Computed properties of Mo2Ru3Co3 (Amm2)

The starting structure is that of MoRu3 (P6_3/mmc), with 1/2 of the Ru replaced by Co in one ordered arrangement.

Method
Structure relaxed by PBEsol in the program VASP. Also run on that structure: r2SCAN (VASP). Relaxed separately: the machine-learned potential PET-OMat-S.

Computing times, on virtual CPUs of a shared Intel Xeon server
Method | k-points | One run
PBEsol (VASP) | 8×8×8 | not given
r2SCAN (VASP) | 8×8×8 | not given
TM (VASP) | 8×8×8 | not given
PET-OMat-S | n/a | under 1 s on 1 CPU
PBEsol+DMFT (w2dynamics) | 8×8×8 | 18 min on 16 CPUs
One run is the wall time to compute the 8-atom cell from scratch, at fixed geometry with those k-points, plus any analysis of its bands, orbitals and charges, which differs between methods. DMFT's k-points and times are for primitive cells, which can have fewer atoms, and one run covers its bands and all the iterations of its loop.

The properties listed below are for a state with no moment on Co. The density of states is a broadened average over interpolated bands, and can be 20% or more from the value at the Fermi level itself.

Structure
The crystal is orthorhombic (Amm2). Its primitive cell in extended XYZ format, in Å:
8
Lattice="4.1777 0 0 0 2.644 4.5444 0 -2.644 4.5444" pbc="T T T"
Co 0 -1.38 3.763
Co 0 1.38 3.763
Co 2.089 0 7.625
Mo 2.089 0 3.064
Mo 0 0 6.123
Ru 0 0 1.515
Ru 2.089 1.326 5.251
Ru 2.089 -1.326 5.251

Properties
Method | Formation energy (eV/atom) | Volume per atom (Å³) | Bulk modulus (GPa) | Density of states at E_F (states/eV per atom)
PBEsol | −0.041 | 12.55 | n/a | 0.86
PET-OMat-S | −0.020 | 13.00 | 249 | n/a
r2SCAN | n/a | n/a | n/a | 0.77

It has no band gap in PBEsol, and the states at the Fermi level are mainly Co d and Ru d. Dynamical mean-field theory (PBEsol+DMFT in w2dynamics; U = 7.3 eV and J = 0.88 eV on Co d; U = 3.2 eV and J = 0.53 eV on Mo d; U = 4.7 eV and J = 0.62 eV on Ru d) describes the paramagnet at 600 K. Such results depend on U and J. The paramagnet is a Fermi liquid. It has a mass enhancement of 1.4 and no large unscreened d moment.

Stability
At 0 K, PET-OMat-S finds no imaginary vibration in a supercell of 64 atoms.